Relaxed structures: Ba2AgZn7

In Ba2AgZn7, one Zn atom in 28 (site 3 of 5) was replaced by Al, Cd or Au. All runs used one cell of 40 atoms, in which the atoms and the lattice relaxed.

Ba2AgZn7 (P-4m2), relaxed in r2SCAN (doubtful: the k-mesh, or the interpolation on it, may be too coarse):
{"group": "P-4m2", "cell": {"a": 4.533, "c": 10.825}, "sites": [["Ag", "1a", 0, 0, 0], ["Ba", "2g", 0, 0.5, 0.2522], ["Zn", "1b", 0.5, 0.5, 0], ["Zn", "1c", 0.5, 0.5, 0.5], ["Zn", "1d", 0, 0, 0.5], ["Zn", "2g", 0, 0.5, 0.6183], ["Zn", "2g", 0, 0.5, 0.8761]]}

Ba2AgZn7 (P-4m2), relaxed in PBEsol:
{"group": "P-4m2", "cell": {"a": 4.493, "c": 10.568}, "sites": [["Ag", "1a", 0, 0, 0], ["Ba", "2g", 0, 0.5, 0.2528], ["Zn", "1b", 0.5, 0.5, 0], ["Zn", "1c", 0.5, 0.5, 0.5], ["Zn", "1d", 0, 0, 0.5], ["Zn", "2g", 0, 0.5, 0.6211], ["Zn", "2g", 0, 0.5, 0.872]]}

Ba2AgZn7 (P-4m2), relaxed in HSE06:
{"group": "P-4m2", "cell": {"a": 4.599, "c": 10.993}, "sites": [["Ag", "1a", 0, 0, 0], ["Ba", "2g", 0, 0.5, 0.2529], ["Zn", "1b", 0.5, 0.5, 0], ["Zn", "1c", 0.5, 0.5, 0.5], ["Zn", "1d", 0, 0, 0.5], ["Zn", "2g", 0, 0.5, 0.6206], ["Zn", "2g", 0, 0.5, 0.8734]]}

Al substituting for Zn (site 3 of 5) in Ba2AgZn7 (P-4m2), 1 in 28, relaxed in r2SCAN:
{"group": "I-4m2", "cell": {"a": 9.078, "c": 21.624}, "sites": [["Ag", "2c", 0, 0.5, 0.25], ["Ag", "2d", 0, 0.5, 0.75], ["Ag", "4e", 0, 0, 0.2488], ["Al", "2a", 0, 0, 0], ["Ba", "8i", 0, 0.2473, 0.3765], ["Ba", "8i", 0, 0.2537, 0.8751], ["Zn", "2b", 0, 0, 0.5], ["Zn", "4f", 0, 0.5, 0.0017], ["Zn", "8g", 0.2446, 0.2446, 0], ["Zn", "8h", 0.2474, 0.2526, 0.25], ["Zn", "8i", 0, 0.2487, 0.0623], ["Zn", "8i", 0, 0.2489, 0.6894], ["Zn", "8i", 0, 0.2503, 0.5573], ["Zn", "8i", 0, 0.2513, 0.1872]]}

Al substituting for Zn (site 3 of 5) in Ba2AgZn7 (P-4m2), 1 in 28, relaxed in PBEsol:
{"group": "I-4m2", "cell": {"a": 9.003, "c": 21.107}, "sites": [["Ag", "2c", 0, 0.5, 0.25], ["Ag", "2d", 0, 0.5, 0.75], ["Ag", "4e", 0, 0, 0.2495], ["Al", "2a", 0, 0, 0], ["Ba", "8i", 0, 0.2486, 0.3764], ["Ba", "8i", 0, 0.2525, 0.8754], ["Zn", "2b", 0, 0, 0.5], ["Zn", "4f", 0, 0.5, 0.0012], ["Zn", "8g", 0.2467, 0.2467, 0], ["Zn", "8h", 0.249, 0.251, 0.25], ["Zn", "8i", 0, 0.2492, 0.0627], ["Zn", "8i", 0, 0.2494, 0.6865], ["Zn", "8i", 0, 0.2501, 0.5595], ["Zn", "8i", 0, 0.2508, 0.1863]]}

Al substituting for Zn (site 3 of 5) in Ba2AgZn7 (P-4m2), 1 in 28, relaxed in HSE06:
{"group": "I-4m2", "cell": {"a": 9.219, "c": 21.882}, "sites": [["Ag", "2c", 0, 0.5, 0.25], ["Ag", "2d", 0, 0.5, 0.75], ["Ag", "4e", 0, 0, 0.2496], ["Al", "2a", 0, 0, 0], ["Ba", "8i", 0, 0.2491, 0.3763], ["Ba", "8i", 0, 0.2511, 0.8758], ["Zn", "2b", 0, 0, 0.5], ["Zn", "4f", 0, 0.5, 0.001], ["Zn", "8g", 0.2469, 0.2469, 0], ["Zn", "8h", 0.2492, 0.2508, 0.25], ["Zn", "8i", 0, 0.2475, 0.0622], ["Zn", "8i", 0, 0.2496, 0.6874], ["Zn", "8i", 0, 0.2501, 0.5598], ["Zn", "8i", 0, 0.2507, 0.187]]}

Cd substituting for Zn (site 3 of 5) in Ba2AgZn7 (P-4m2), 1 in 28, relaxed in r2SCAN (doubtful: the k-mesh, or the interpolation on it, may be too coarse):
{"group": "I-4m2", "cell": {"a": 9.12, "c": 21.587}, "sites": [["Ag", "2c", 0, 0.5, 0.25], ["Ag", "2d", 0, 0.5, 0.75], ["Ag", "4e", 0, 0, 0.2486], ["Ba", "8i", 0, 0.2446, 0.3758], ["Ba", "8i", 0, 0.2546, 0.8745], ["Cd", "2a", 0, 0, 0], ["Zn", "2b", 0, 0, 0.5], ["Zn", "4f", 0, 0.5, 0.001], ["Zn", "8g", 0.2458, 0.2458, 0], ["Zn", "8h", 0.2466, 0.2534, 0.25], ["Zn", "8i", 0, 0.2492, 0.6901], ["Zn", "8i", 0, 0.251, 0.5572], ["Zn", "8i", 0, 0.2513, 0.1874], ["Zn", "8i", 0, 0.2602, 0.0634]]}

Cd substituting for Zn (site 3 of 5) in Ba2AgZn7 (P-4m2), 1 in 28, relaxed in PBEsol:
{"group": "I-4m2", "cell": {"a": 9.028, "c": 21.136}, "sites": [["Ag", "2c", 0, 0.5, 0.25], ["Ag", "2d", 0, 0.5, 0.75], ["Ag", "4e", 0, 0, 0.2494], ["Ba", "8i", 0, 0.2463, 0.376], ["Ba", "8i", 0, 0.253, 0.8746], ["Cd", "2a", 0, 0, 0], ["Zn", "2b", 0, 0, 0.5], ["Zn", "4f", 0, 0.5, 0], ["Zn", "8g", 0.2475, 0.2475, 0], ["Zn", "8h", 0.2484, 0.2516, 0.25], ["Zn", "8i", 0, 0.2496, 0.6871], ["Zn", "8i", 0, 0.2508, 0.1867], ["Zn", "8i", 0, 0.251, 0.5597], ["Zn", "8i", 0, 0.2602, 0.0637]]}

Cd substituting for Zn (site 3 of 5) in Ba2AgZn7 (P-4m2), 1 in 28, relaxed in HSE06:
{"group": "I-4m2", "cell": {"a": 9.294, "c": 21.707}, "sites": [["Ag", "2c", 0, 0.5, 0.25], ["Ag", "2d", 0, 0.5, 0.75], ["Ag", "4e", 0, 0, 0.2492], ["Ba", "8i", 0, 0.2458, 0.3757], ["Ba", "8i", 0, 0.2537, 0.8742], ["Cd", "2a", 0, 0, 0], ["Zn", "2b", 0, 0, 0.5], ["Zn", "4f", 0, 0.5, 0.0005], ["Zn", "8g", 0.2461, 0.2461, 0], ["Zn", "8h", 0.2474, 0.2526, 0.25], ["Zn", "8i", 0, 0.2495, 0.6887], ["Zn", "8i", 0, 0.2508, 0.5592], ["Zn", "8i", 0, 0.251, 0.1874], ["Zn", "8i", 0, 0.2596, 0.064]]}

Au substituting for Zn (site 3 of 5) in Ba2AgZn7 (P-4m2), 1 in 28, relaxed in r2SCAN (doubtful: the k-mesh, or the interpolation on it, may be too coarse):
40
Lattice="0 9.1902 0.0024 -9.1966 0 0 4.5983 4.5979 10.5336" pbc="T T T"
Ag -4.601 4.518 0.001
Zn -6.907 4.597 1.311
Zn -2.295 4.597 1.311
Zn -6.896 9.194 1.295
Zn -2.305 9.194 1.295
Ba -0.002 2.27 2.578
Ba -4.601 6.9 2.557
Ba -4.601 2.295 2.743
Ba -0.002 6.922 2.741
Zn -6.904 4.606 3.986
Zn -2.297 4.606 3.986
Zn -6.84 9.189 4.06
Zn -2.361 9.189 4.06
Zn -0.002 4.509 5.207
Zn -2.224 2.342 5.258
Zn 2.219 2.342 5.258
Zn -4.601 4.707 5.263
Zn -6.752 6.86 5.265
Zn -2.449 6.86 5.265
Zn -4.601 9.063 5.324
Au -0.002 9.286 5.265
Zn -0.002 6.846 6.359
Zn -4.601 11.48 6.409
Zn -0.002 11.561 6.614
Zn -4.601 6.896 6.69
Ba -2.3 4.602 7.878
Ba 2.295 4.602 7.878
Ba -2.274 9.197 7.867
Ba 2.269 9.197 7.867
Zn -0.002 6.894 9.11
Zn -4.601 11.48 9.092
Zn -4.601 6.9 9.338
Zn -0.002 11.496 9.334
Ag -0.002 4.681 10.53
Zn -2.211 6.909 10.532
Zn 2.206 6.909 10.532
Ag 4.596 9.274 10.532
Zn -2.402 11.485 10.529
Zn 2.397 11.485 10.529
Ag 4.596 13.698 10.53

Au substituting for Zn (site 3 of 5) in Ba2AgZn7 (P-4m2), 1 in 28, relaxed in PBEsol:
40
Lattice="0 9.0174 0.0058 -9.0403 0 0 4.5201 4.5154 10.4946" pbc="T T T"
Ag -4.522 4.377 0.004
Zn -6.789 4.508 1.338
Zn -2.256 4.508 1.338
Zn -6.779 9.018 1.332
Zn -2.266 9.018 1.332
Ba -0.002 2.237 2.522
Ba -4.522 6.759 2.52
Ba -4.522 2.262 2.783
Ba -0.002 6.786 2.78
Zn -6.789 4.516 3.975
Zn -2.256 4.516 3.975
Zn -6.729 9.013 3.999
Zn -2.316 9.013 3.999
Zn -2.114 2.269 5.238
Zn 2.11 2.269 5.238
Zn -0.002 4.383 5.215
Zn -4.522 4.663 5.246
Zn -6.614 6.749 5.249
Zn -2.431 6.749 5.249
Au -0.002 9.175 5.243
Zn -4.522 8.864 5.285
Zn -0.002 6.738 6.313
Zn -4.522 11.268 6.329
Zn -4.522 6.775 6.733
Zn -0.002 11.35 6.721
Ba -2.271 4.52 7.837
Ba 2.266 4.52 7.837
Ba -2.242 9.027 7.836
Ba 2.237 9.027 7.836
Zn -4.522 11.27 8.949
Zn -0.002 6.767 8.956
Zn -4.522 6.775 9.342
Zn -0.002 11.284 9.347
Ag -0.002 4.652 10.493
Zn -2.114 6.775 10.493
Zn 2.109 6.775 10.493
Ag 4.518 9.159 10.495
Zn -2.41 11.278 10.493
Zn 2.406 11.278 10.493
Ag 4.518 13.393 10.495
